Relaxed structures: Ge4SSe2Te

A uniaxial stress strained Ge4SSe2Te along [010]. Positive strain is tensile. Indices refer to the conventional cell of the ordered crystal (Pm). The atoms and the rest of the lattice relaxed, so that the only stress is the imposed one.

Ge4SSe2Te (Pm), -1% uniaxial strain along [010], relaxed in rev-vdW-DF2 (VASP):
{"group": "Pm", "cell": {"a": 4.492, "b": 3.884, "c": 11.104, "beta": 90.53}, "sites": [["Ge", "1a", 0.6092, 0, 0.6156], ["Ge", "1a", 0.9309, 0, 0.1435], ["Ge", "1b", 0.1217, 0.5, 0.8689], ["Ge", "1b", 0.346, 0.5, 0.3887], ["S", "1a", 0.9985, 0, 0.3593], ["Se", "1a", 0.5039, 0, 0.8435], ["Se", "1b", 0.992, 0.5, 0.6394], ["Te", "1b", 0.4979, 0.5, 0.1413]]}

Ge4SSe2Te (Pm), -2% uniaxial strain along [010], relaxed in rev-vdW-DF2 (VASP):
{"group": "Pm", "cell": {"a": 4.538, "b": 3.844, "c": 11.093, "beta": 90.51}, "sites": [["Ge", "1a", 0.6108, 0, 0.6148], ["Ge", "1a", 0.9295, 0, 0.1426], ["Ge", "1b", 0.1235, 0.5, 0.8698], ["Ge", "1b", 0.3444, 0.5, 0.3893], ["S", "1a", 0.999, 0, 0.3588], ["Se", "1a", 0.5026, 0, 0.8428], ["Se", "1b", 0.9909, 0.5, 0.64], ["Te", "1b", 0.4993, 0.5, 0.1419]]}

Ge4SSe2Te (Pm), -3% uniaxial strain along [010], relaxed in rev-vdW-DF2 (VASP):
{"group": "Pm", "cell": {"a": 4.584, "b": 3.805, "c": 11.086, "beta": 90.47}, "sites": [["Ge", "1a", 0.6126, 0, 0.6142], ["Ge", "1a", 0.928, 0, 0.1419], ["Ge", "1b", 0.1246, 0.5, 0.8705], ["Ge", "1b", 0.3435, 0.5, 0.3896], ["S", "1a", 0.9998, 0, 0.3584], ["Se", "1a", 0.5009, 0, 0.8423], ["Se", "1b", 0.9899, 0.5, 0.6407], ["Te", "1b", 0.5006, 0.5, 0.1424]]}

Ge4SSe2Te (Pm), -3% uniaxial strain along [010], other dimensions held, relaxed in rev-vdW-DF2 (VASP):
{"group": "Pm", "cell": {"a": 4.445, "b": 3.805, "c": 11.131, "beta": 90.43}, "sites": [["Ge", "1a", 0.6069, 0, 0.6153], ["Ge", "1a", 0.9342, 0, 0.1441], ["Ge", "1b", 0.1185, 0.5, 0.87], ["Ge", "1b", 0.3486, 0.5, 0.3881], ["S", "1a", 0.9931, 0, 0.3598], ["Se", "1a", 0.5078, 0, 0.8432], ["Se", "1b", 0.9968, 0.5, 0.64], ["Te", "1b", 0.494, 0.5, 0.1396]]}
